Hf3Zr2Co2 (C2/m)

The starting structure is a calculated one from the Alexandria database (agm003311875).

We optimised the atoms and lattice with plane-wave PBEsol in VASP, keeping the symmetry. For comparison we relaxed it with the machine-learned potential SevenNet-0.

Computing times, on virtual CPUs of a shared Intel Xeon server
Method | k-points | One run
PBEsol (VASP) | 11×11×11 | 4.6 min on 12 CPUs
r2SCAN (VASP) | 11×11×11 | 7.9 min on 16 CPUs
SevenNet-0 | n/a | under 1 s on 1 CPU
One run is the wall time to compute the 7-atom cell from scratch, at fixed geometry with those k-points, plus any analysis of its bands, orbitals and charges, which differs between methods.

The properties listed below are for a state with no moment on Co. The density of states is a broadened average over interpolated bands, and can be 20% or more from the value at the Fermi level itself.

Property | PBEsol | SevenNet-0
Formation energy (eV/atom) | −0.279 | −0.268
Volume per atom (Å³) | 18.32 | 18.95
Bulk modulus (GPa) | n/a | 112
Density of states at E_F (states/eV per atom) | 1.12 | n/a

It has no band gap in PBEsol, and the states at the Fermi level are mainly Co d, Zr d and Hf d.

At 0 K, SevenNet-0 finds no imaginary vibration in a supercell of 56 atoms.

data_Hf3Zr2Co2
_symmetry_space_group_name_H-M 'C2/m'
_symmetry_Int_Tables_number 12
_cell_length_a 10.871
_cell_length_b 3.227
_cell_length_c 7.988
_cell_angle_alpha 90
_cell_angle_beta 113.72
_cell_angle_gamma 90
loop_
_atom_site_label
_atom_site_fract_x
_atom_site_fract_y
_atom_site_fract_z
Co1 0.6648 0 0.2308
Zr1 0.341 0 0.1869
Hf1 0 0 0
Hf2 0.1167 0 0.4386